Tetragonal CuAsS2 from first principles

This crystal was modelled from CuAsSe2 (R3m) by relaxing it anew from a structure of space group P-4m2, then replacing Se by S.

The geometry is from PBEsol (VASP, 500 eV cutoff) under symmetry constraints. Single-point runs followed with rSCAN (VASP). Values from the machine-learned potential PET-OMat-S follow a separate relaxation.

Computing times, on virtual CPUs of a shared server
Method | k-points | One run
PBEsol (VASP) | 9×9×9 | 62 s on 1 CPU
rSCAN (VASP) | 9×9×9 | 2.9 min on 2 CPUs
PET-OMat-S | n/a | under 1 s on 1 CPU
One run is the wall time to compute the 4-atom cell from scratch, at fixed geometry with those k-points, plus any analysis of its bands, orbitals and charges, which differs between methods.

A machine-learned potential finds that this structure, once disturbed, distorts and gains at least 83 meV per atom. The density of states is a broadened average over interpolated bands, and can be 20% or more from the value at the Fermi level itself. The formation energy's elemental references include the S8 molecule. The Fermi velocity is from interpolated bands, which at times puts it 10 to 20% too low.

The crystal is tetragonal (P-4m2). Its primitive cell in POSCAR format:
CuAsS2
1.0
4.1944 0 0
0 4.1944 0
0 0 4.2785
Cu As S
1 1 2
Direct
0 0 0
0.5 0.5 0.5
0 0.5 0.2402
0.5 0 0.7598

Property | PBEsol | PET-OMat-S | rSCAN
Formation energy (eV/atom) | −0.046 | −0.026 | n/a
Volume per atom (Å³) | 18.82 | 20.32 | n/a
Density of states at E_F (states/eV per atom) | 0.27 | n/a | 0.24
Mean Fermi velocity (10⁵ m/s) | 6.1 | n/a | 6.9

It has no band gap in PBEsol, and the states at the Fermi level are mainly S p, Cu d and As p. Local-orbital PW91 in the program SIESTA has no result, as it relaxes the parent to another structure. Local-orbital PBE in the program CP2K has no result, as it relaxes the parent to another structure.

At 0 K, PET-OMat-S finds it unstable against strain.